Relaxed structures from a DFT study of Al on C's site in SiC (F-43m)

They can include metastable forms, forms that only their symmetry keeps from distorting, and reference structures, such as a clean host or a free molecule. Many lattices were held, and may come from another functional.

A supercell with the defect (1 Al, 31 C and 32 Si atoms, charge +1, net moment 2 μB), relaxed in r2SCAN:
64
Lattice="0 8.7081 0 -8.7081 0 0 0 0 8.7081" pbc="T T T"
Al -7.619 1.089 1.089
C -3.265 1.089 1.089
C -5.39 3.318 1.099
C -1.14 3.318 1.079
C -7.619 5.443 1.089
C -3.265 5.443 1.089
C -5.39 7.567 1.079
C -1.14 7.568 1.099
Si -4.34 2.18 2.181
Si -6.528 4.368 2.181
Si -2.205 4.382 2.186
Si -4.326 6.503 2.186
Si -0.003 6.517 2.181
Si -2.191 8.705 2.181
Si -0.199 2.376 2.377
Si -6.332 8.509 2.377
C -5.39 1.098 3.319
C -1.14 1.079 3.319
C -7.609 3.318 3.319
C -3.266 3.271 3.272
C -5.437 5.442 3.272
C -1.093 5.444 3.272
C -7.629 7.567 3.319
C -3.264 7.614 3.272
Si -6.528 2.18 4.369
Si -2.205 2.186 4.383
Si -4.352 4.356 4.357
Si -0.008 4.382 4.383
Si -6.522 6.503 4.383
Si -2.179 6.529 4.357
Si -4.326 8.7 4.383
Si -0.003 8.705 4.369
C -7.619 1.089 5.443
C -3.265 1.089 5.443
C -5.437 3.271 5.442
C -1.093 3.271 5.444
C -7.619 5.443 5.443
C -3.265 5.443 5.443
C -5.437 7.614 5.444
C -1.093 7.614 5.442
Si -4.326 2.186 6.504
Si -0.003 2.18 6.518
Si -6.522 4.382 6.504
Si -2.179 4.356 6.53
Si -4.352 6.529 6.53
Si -0.008 6.503 6.504
Si -6.528 8.705 6.518
Si -2.204 8.7 6.504
C -5.39 1.079 7.568
C -1.14 1.098 7.568
C -7.629 3.318 7.568
C -3.264 3.271 7.615
C -5.437 5.444 7.615
C -1.093 5.442 7.615
C -7.609 7.567 7.568
C -3.266 7.614 7.615
Si -6.332 2.376 8.51
Si -0.199 8.509 8.51
Si -2.191 2.18 8.706
Si -4.326 4.382 8.7
Si -0.003 4.368 8.706
Si -6.528 6.517 8.706
Si -2.204 6.503 8.7
Si -4.34 8.705 8.706

A supercell with the defect (1 Al, 107 C and 108 Si atoms, charge +1, net moment 2 μB), relaxed in r2SCAN:
216
Lattice="0 13.0622 0 -13.0622 0 0 0 0 13.0622" pbc="T T T"
Si -2.2 2.178 -0.001
Si -10.885 10.862 -0.001
Al -11.944 1.119 1.059
C -7.618 1.091 1.086
C -3.271 1.086 1.091
C -9.715 3.347 1.086
C -5.442 3.268 1.088
C -1.131 3.305 1.081
C -11.971 5.444 1.086
C -7.589 5.473 1.088
C -3.282 5.459 1.085
C -9.794 7.62 1.088
C -5.441 7.621 1.088
C -1.092 7.618 1.089
C -11.977 9.791 1.091
C -7.603 9.78 1.085
C -3.292 9.771 1.094
C -9.757 11.931 1.081
C -1.16 11.902 1.106
C -5.444 11.971 1.089
Si -6.529 -0.001 2.178
Si -8.691 2.19 2.168
Si -4.361 2.18 2.18
Si -10.872 4.371 2.168
Si -6.526 4.363 2.177
Si -2.215 4.391 2.186
Si -8.699 6.536 2.177
Si -4.363 6.539 2.181
Si -0.001 6.533 2.178
Si -10.883 8.701 2.18
Si -6.523 8.699 2.181
Si -2.186 8.698 2.181
Si -8.671 10.847 2.186
Si -4.364 10.876 2.181
Si -0.011 10.854 2.187
Si -2.208 13.052 2.188
Si -0.219 2.351 2.396
Si -10.711 12.843 2.396
C -9.757 1.096 3.308
C -5.444 1.088 3.269
C -1.16 1.072 3.337
C -11.966 3.305 3.308
C -7.614 3.269 3.269
C -3.275 3.27 3.273
C -9.793 5.448 3.269
C -5.443 5.446 3.269
C -1.094 5.449 3.271
C -11.975 7.618 3.269
C -7.616 7.62 3.269
C -3.271 7.617 3.271
C -9.793 9.788 3.273
C -5.445 9.791 3.271
C -1.098 9.784 3.275
C -11.991 11.902 3.337
C -7.613 11.968 3.271
C -3.278 11.964 3.275
Si -10.885 2.178 4.377
Si -6.527 2.182 4.358
Si -2.228 2.181 4.405
Si -8.705 4.357 4.355
Si -4.362 4.362 4.361
Si -0.009 4.391 4.392
Si -10.881 6.536 4.358
Si -6.53 6.532 4.357
Si -2.185 6.536 4.362
Si -8.701 8.7 4.361
Si -4.357 8.706 4.359
Si -0.004 8.698 4.363
Si -10.881 10.835 4.405
Si -6.526 10.877 4.362
Si -2.184 10.878 4.361
Si -8.671 13.053 4.392
Si -4.364 13.058 4.363
Si -0.011 13.052 4.385
C -11.977 1.086 5.448
C -9.794 3.269 5.447
C -5.443 3.269 5.446
C -7.618 5.444 5.442
C -3.269 5.444 5.446
C -9.794 7.619 5.446
C -5.444 7.619 5.445
C -1.094 7.617 5.448
C -7.618 9.794 5.446
C -3.27 9.792 5.447
C -5.445 11.968 5.448
C -7.603 1.092 5.459
C -3.292 1.083 5.469
C -1.096 3.27 5.452
C -11.97 5.459 5.459
C -11.979 9.771 5.468
C -9.793 11.966 5.452
C -1.098 11.964 5.455
Si -8.702 2.181 6.537
Si -4.365 2.181 6.542
Si -0.003 2.18 6.538
Si -10.881 4.36 6.537
Si -6.529 4.359 6.53
Si -2.184 4.362 6.539
Si -8.703 6.533 6.53
Si -4.356 6.533 6.533
Si -0.004 6.539 6.54
Si -10.882 8.697 6.542
Si -6.529 8.706 6.533
Si -2.182 8.706 6.534
Si -8.701 10.878 6.539
Si -4.357 10.88 6.534
Si -0.004 10.876 6.541
Si -10.883 13.059 6.538
Si -6.523 13.059 6.54
Si -2.186 13.058 6.541
C -9.794 1.089 7.619
C -5.441 1.089 7.618
C -1.092 1.088 7.621
C -11.974 3.268 7.619
C -7.613 3.271 7.616
C -3.269 3.269 7.62
C -9.792 5.449 7.616
C -5.441 5.445 7.618
C -1.092 5.446 7.62
C -11.973 7.621 7.618
C -7.617 7.621 7.618
C -3.268 7.619 7.621
C -9.794 9.793 7.62
C -5.444 9.794 7.621
C -1.094 9.791 7.622
C -11.975 11.971 7.621
C -7.616 11.97 7.62
C -3.271 11.968 7.622
Si -8.699 0 8.703
Si -0.001 -0.001 8.706
Si -10.879 2.184 8.704
Si -6.517 2.181 8.694
Si -2.181 2.182 8.704
Si -8.698 4.365 8.697
Si -4.353 4.359 8.706
Si 0 4.363 8.703
Si -10.881 6.545 8.694
Si -6.527 6.535 8.704
Si -2.18 6.532 8.707
Si -8.703 8.709 8.706
Si -4.356 8.706 8.706
Si -0.004 8.699 8.7
Si -10.881 10.881 8.704
Si -6.53 10.882 8.707
Si -2.185 10.877 8.703
Si -4.363 13.059 8.7
C -11.971 1.091 9.795
C -7.589 1.089 9.766
C -3.282 1.092 9.78
C -9.784 3.278 9.78
C -5.439 3.271 9.79
C -1.092 3.269 9.791
C -7.613 5.449 9.79
C -3.265 5.444 9.795
C -11.973 5.473 9.767
C -9.792 7.624 9.79
C -5.441 7.621 9.794
C -1.092 7.62 9.793
C -11.97 9.78 9.78
C -7.618 9.797 9.795
C -3.269 9.794 9.795
C -9.793 11.971 9.791
C -5.443 11.97 9.793
C -1.094 11.968 9.79
Si -8.657 2.188 10.834
Si -10.874 4.405 10.834
Si -0.009 10.847 10.848
Si -2.215 13.053 10.848
Si -10.872 0.009 10.868
Si -6.526 0 10.876
Si -13.054 2.19 10.868
Si -4.36 2.181 10.879
Si -6.52 4.365 10.875
Si -2.178 4.357 10.882
Si -8.698 6.542 10.875
Si -4.353 6.533 10.88
Si 0 6.536 10.876
Si -10.881 8.702 10.88
Si -6.529 8.709 10.88
Si -2.184 8.7 10.878
Si -8.705 10.884 10.882
Si -4.362 10.878 10.878
C -9.715 1.091 11.892
C -1.131 1.096 11.934
C -11.971 3.347 11.892
C -11.966 11.931 11.934
C -5.442 1.089 11.971
C -7.603 3.278 11.961
C -3.27 3.269 11.971
C -5.439 5.449 11.969
C -1.092 5.448 11.97
C -9.784 5.459 11.961
C -11.974 7.62 11.971
C -7.613 7.624 11.969
C -3.269 7.619 11.971
C -9.794 9.792 11.971
C -5.443 9.793 11.971
C -1.096 9.788 11.97
C -7.614 11.971 11.97
C -3.275 11.966 11.97
Si -10.68 2.381 12.858
Si -0.219 12.843 12.889
Si -8.691 0.009 13.049
Si -13.054 4.371 13.05
Si -6.527 2.184 13.056
Si -8.657 4.405 13.051
Si -4.36 4.36 13.058
Si -10.879 6.535 13.056
Si -6.517 6.545 13.058
Si -2.181 6.536 13.058
Si -8.702 8.702 13.058
Si -4.365 8.697 13.059
Si -0.003 8.701 13.06
Si -2.228 10.835 13.058
Si -6.527 10.881 13.058
Si -4.361 13.059 13.06

A supercell with the defect (1 Al, 31 C and 32 Si atoms, charge +1, net moment 2 μB), relaxed in HSE06 with r2SCAN's correction to the forces for the k-mesh:
64
Lattice="0 8.6873 0 -8.6873 0 0 0 0 8.6873" pbc="T T T"
Al -7.599 1.088 1.084
C -3.259 1.085 1.087
C -5.377 3.31 1.097
C -1.138 3.308 1.077
C -7.602 5.429 1.087
C -3.259 5.429 1.087
C -5.38 7.55 1.077
C -1.139 7.548 1.097
Si -4.329 2.175 2.174
Si -6.512 4.358 2.174
Si -2.199 4.372 2.179
Si -4.315 6.489 2.179
Si -0.002 6.503 2.174
Si -2.185 8.685 2.174
Si -0.203 2.374 2.375
Si -6.314 8.485 2.375
C -5.38 1.095 3.31
C -1.139 1.074 3.311
C -7.592 3.308 3.31
C -3.259 3.261 3.264
C -5.426 5.428 3.264
C -1.092 5.429 3.264
C -7.613 7.548 3.311
C -3.258 7.595 3.264
Si -4.34 4.347 4.345
Si -2.173 6.514 4.345
Si -6.512 2.175 4.356
Si -2.199 2.181 4.371
Si -0.007 4.372 4.371
Si -6.506 6.488 4.371
Si -4.315 8.68 4.371
Si -0.002 8.685 4.356
C -7.603 1.085 5.43
C -3.259 1.085 5.431
C -5.426 3.262 5.429
C -1.092 3.261 5.431
C -7.603 5.429 5.431
C -3.259 5.429 5.431
C -5.426 7.596 5.431
C -1.092 7.595 5.43
Si -4.314 2.181 6.486
Si -0.002 2.175 6.501
Si -2.173 4.347 6.512
Si -6.506 4.373 6.486
Si -4.34 6.515 6.512
Si -0.007 6.489 6.487
Si -6.512 8.686 6.501
Si -2.199 8.68 6.487
C -5.377 1.075 7.549
C -7.613 3.31 7.549
C -1.138 1.095 7.552
C -3.258 3.262 7.597
C -5.426 5.43 7.597
C -1.092 5.428 7.598
C -7.592 7.55 7.552
C -3.259 7.596 7.598
Si -6.31 2.378 8.482
Si -0.203 8.485 8.485
Si -2.184 2.175 8.684
Si -4.314 4.373 8.678
Si -0.002 4.358 8.684
Si -6.512 6.503 8.684
Si -2.199 6.488 8.678
Si -4.329 8.686 8.684

A supercell with the defect (1 Al, 31 C and 32 Si atoms, charge +1, net moment 2 μB), relaxed in PBEsol with r2SCAN's correction to the forces for the k-mesh:
64
Lattice="0 8.7165 0 -8.7165 0 0 0 0 8.7165" pbc="T T T"
Al -7.63 1.086 1.093
C -3.27 1.088 1.091
C -5.399 3.317 1.106
C -1.146 3.323 1.078
C -7.628 5.447 1.091
C -3.27 5.447 1.09
C -5.393 7.57 1.078
C -1.141 7.576 1.101
Si -4.343 2.182 2.183
Si -6.534 4.373 2.183
Si -2.207 4.388 2.188
Si -4.328 6.51 2.188
Si -0.002 6.527 2.181
Si -2.19 8.715 2.181
Si -0.203 2.392 2.382
Si -6.325 8.514 2.382
C -5.393 1.101 3.325
C -1.141 1.078 3.32
C -7.615 3.323 3.325
C -3.27 3.273 3.275
C -5.443 5.446 3.275
C -1.095 5.449 3.274
C -7.639 7.576 3.32
C -3.268 7.621 3.274
Si -6.534 2.183 4.371
Si -2.205 2.189 4.384
Si -4.356 4.361 4.361
Si -0.009 4.388 4.386
Si -6.527 6.512 4.384
Si -2.18 6.537 4.359
Si -4.328 8.707 4.386
Si -0.002 8.715 4.369
C -7.628 1.088 5.449
C -3.27 1.089 5.449
C -5.445 3.271 5.45
C -1.096 3.273 5.449
C -7.627 5.447 5.449
C -3.27 5.447 5.449
C -5.443 7.621 5.449
C -1.095 7.621 5.447
Si -4.331 2.188 6.51
Si -0.004 2.182 6.522
Si -6.528 4.385 6.51
Si -2.182 4.361 6.535
Si -4.356 6.535 6.535
Si -0.009 6.51 6.507
Si -6.534 8.712 6.522
Si -2.207 8.707 6.507
C -5.399 1.073 7.578
C -1.146 1.101 7.572
C -7.644 3.317 7.578
C -3.271 3.271 7.624
C -5.445 5.446 7.624
C -1.096 5.446 7.622
C -7.615 7.57 7.572
C -3.27 7.621 7.622
Si -6.324 2.392 8.503
Si -0.203 8.514 8.504
Si -2.192 2.183 8.713
Si -4.331 4.385 8.707
Si -0.004 4.373 8.714
Si -6.534 6.525 8.713
Si -2.205 6.512 8.706
Si -4.343 8.712 8.714
